Relaxed structures: Pd5Ag2

Films of Pd5Ag2 with (001) faces were cut to different thicknesses. Each has the bulk's composition, and bare surfaces. Indices refer to the conventional cell of the ordered crystal (C2/c). On the hexagonal axes of the simpler crystal in which Pd and Ag aren't told apart, (001) is of the type {11-23}. The in-plane lattice was held at the bulk's, and all atoms relaxed.

Pd5Ag2 (C2/c), relaxed in PBEsol:
{"group": "C2/c", "cell": {"a": 12.325, "b": 4.818, "c": 7.15, "beta": 92.37}, "sites": [["Ag", "8f", 0.0717, 0.3366, 0.6064], ["Pd", "4e", 0, 0.1583, 0.25], ["Pd", "8f", 0.1457, 0.1615, 0.9668], ["Pd", "8f", 0.2144, 0.3337, 0.3192]]}

The (001) surface of Pd5Ag2 (C2/c), 3.6 Å film, relaxed in r2SCAN:
7
Lattice="4.8707 0 0 -2.4353 6.2163 0 0 0 16.0997" pbc="T T F"
Pd 4.084 1.93 6.713
Ag 0.791 5.519 6.949
Pd 1.606 2.772 7.646
Pd 0.813 0.227 8.05
Pd -0.829 3.898 8.453
Ag 3.227 1.151 9.151
Pd 1.649 4.74 9.387

The (001) surface of Pd5Ag2 (C2/c), 3.6 Å film, relaxed in PBEsol:
7
Lattice="4.8184 0 0 -2.4092 6.1626 0 0 0 16.0997" pbc="T T F"
Pd 4.039 1.91 6.72
Ag 0.786 5.476 6.957
Pd 1.585 2.748 7.66
Pd 0.807 0.225 8.05
Pd -0.825 3.864 8.44
Ag 3.196 1.137 9.143
Pd 1.63 4.702 9.38

The (001) surface of Pd5Ag2 (C2/c), 7.1 Å film, relaxed in r2SCAN:
14
Lattice="4.8707 0 0 -2.4353 6.2163 0 0 0 19.6738" pbc="T T F"
Pd -0.745 1.946 6.652
Ag 0.843 5.463 6.997
Pd 1.666 2.832 7.546
Pd 0.82 0.198 8.002
Pd -0.825 3.839 8.495
Ag 3.249 1.136 9.09
Pd 1.651 4.688 9.587
Pd 0.784 2.133 10.087
Ag -0.814 5.686 10.583
Pd 3.26 2.982 11.179
Pd 4.05 0.407 11.672
Pd 0.769 3.989 12.128
Ag 1.592 1.359 12.676
Pd -1.691 4.876 13.022

The (001) surface of Pd5Ag2 (C2/c), 7.1 Å film, relaxed in PBEsol:
14
Lattice="4.8184 0 0 -2.4092 6.1626 0 0 0 19.6738" pbc="T T F"
Pd -0.751 1.926 6.679
Ag 0.834 5.422 7.024
Pd 1.64 2.81 7.567
Pd 0.81 0.203 8.017
Pd -0.814 3.807 8.507
Ag 3.211 1.127 9.099
Pd 1.638 4.648 9.589
Pd 0.771 2.114 10.084
Ag -0.802 5.636 10.574
Pd 3.224 2.956 11.167
Pd 4.008 0.397 11.656
Pd 0.77 3.952 12.107
Ag 1.576 1.341 12.65
Pd -1.658 4.836 12.995

The (001) surface of Pd5Ag2 (C2/c), 10.7 Å film, relaxed in r2SCAN:
21
Lattice="4.8707 0 0 -2.4353 6.2163 0 0 0 23.2478" pbc="T T F"
Pd -0.759 1.947 6.639
Ag 0.823 5.48 6.974
Pd 1.653 2.847 7.518
Pd 0.798 0.203 8.014
Pd -0.839 3.846 8.466
Ag 3.218 1.142 9.082
Pd 1.631 4.698 9.565
Pd 0.765 2.136 10.047
Ag -0.813 5.65 10.603
Pd 3.236 3.029 11.127
Pd 4.093 0.378 11.624
Pd 0.8 3.944 12.121
Ag 1.622 1.323 12.645
Pd -1.67 4.836 13.201
Pd -0.804 2.274 13.683
Ag 0.783 5.831 14.166
Pd 1.596 3.127 14.782
Pd 0.798 0.553 15.233
Pd -0.782 4.125 15.729
Ag 3.258 1.492 16.274
Pd 1.677 5.025 16.609

The (001) surface of Pd5Ag2 (C2/c), 10.7 Å film, relaxed in PBEsol:
21
Lattice="4.8184 0 0 -2.4092 6.1626 0 0 0 23.2478" pbc="T T F"
Pd 4.061 1.93 6.687
Ag 0.815 5.438 7.019
Pd 1.632 2.825 7.556
Pd 0.79 0.208 8.044
Pd -0.828 3.816 8.499
Ag 3.184 1.132 9.108
Pd 1.616 4.658 9.583
Pd 0.758 2.119 10.062
Ag -0.803 5.604 10.612
Pd 3.202 3.005 11.13
Pd 4.048 0.375 11.624
Pd 0.793 3.908 12.118
Ag 1.606 1.309 12.636
Pd -1.651 4.793 13.186
Pd -0.793 2.254 13.665
Ag 0.774 5.78 14.14
Pd 1.581 3.097 14.748
Pd 0.79 0.542 15.203
Pd -0.777 4.087 15.692
Ag 3.224 1.474 16.229
Pd 1.652 4.982 16.561
